Hf2AuNi (Amm2)

This crystal was derived from Hf2PtNi (Amm2) by replacing Pt by Au.

Method
r2SCAN: meta-GGA DFT (our DFT code), gave the structure
PBEsol: plane-wave DFT (our DFT code), relaxed for itself

Computing times, on virtual CPUs of a shared AMD EPYC server
Method | k-points | One run
r2SCAN (our DFT code) | 9×12×12 | 2.1 min on 1 CPU
r2SCAN (VASP) | 9×12×12 | not given
PBEsol (our DFT code) | 9×12×12 | 78 s on 1 CPU
MS0 (VASP) | 9×12×12 | not given
r2SCAN+rVV10 (our DFT code) | 9×12×12 | 80 s on 1 CPU
HSE06 (our DFT code) | 7×10×10 | 51 s on 8 CPUs
HSE12s (our DFT code) | 7×10×10 | 63 s on 8 CPUs
One run is the wall time to compute the 4-atom cell from scratch, at fixed geometry with those k-points, plus any analysis of its bands, orbitals and charges, which differs between methods.

The properties listed below are for a state with no moment on Ni. The plasma energy is the unscreened one, from the bands' slopes on the Fermi surface, which was sampled on a fine grid of its own, and not on the k-mesh. It is not the plasmon's energy, which is shifted by transitions between bands. Among metals that have been measured, Drude fits to optical data mostly come within 10% of such values for simple and noble metals. They are up to about 40% lower for transition metals and their compounds, and lower still for strongly correlated ones. The mean over directions is a root mean square. Spin-orbit coupling can matter with Au and Hf: in tests on metals with 5d elements, it lowered the plasma energy by 5% typically and 17% at most. The product ρλ of resistivity and mean free path follows from the Fermi surface alone, which was sampled on a fine grid of its own, and not on the k-mesh. It assumes one mean free path λ for all electrons, and gives neither ρ nor λ by itself. The smaller it is, the less resistivity a thin film's or wire's surfaces add. As a guide to real films it is rough: among metals that have been measured, fits to resistivity against thickness match it for some, and are larger for most, at times tenfold. The mean over directions is a harmonic one. Spin-orbit coupling can matter with Au and Hf: in tests on W and Pt, it raised ρλ by 10 to 25%.

Structure
The crystal is orthorhombic, Amm2 (No. 38), with a = 4.191 Å, b = 3.376 Å, c = 10.210 Å. Its sites are Ni 2a (0, 0, 0.7361); Hf 2a (0, 0, 0.9939), 2b (1/2, 0, 0.2870); Au 2b (1/2, 0, 0.5647).

Stability
At 0 K, the machine-learned potential SevenNet-0 finds it unstable, with imaginary vibration in a supercell of 64 atoms (down to 44i cm⁻¹).

Properties
Formation energy (eV/atom): r2SCAN gives −0.461, PBEsol gives −0.456
Volume per atom (Å³): r2SCAN gives 18.06, PBEsol gives 17.69
Drude plasma energy (mean over directions), in eV: r2SCAN gives 3.52, PBEsol gives 3.19
Resistivity times mean free path, ρλ (mean over directions), in 10⁻¹⁶ Ω m²: r2SCAN gives 14.4, PBEsol gives 14.3

It has no band gap in r2SCAN. It has none in HSE06 or HSE12s either.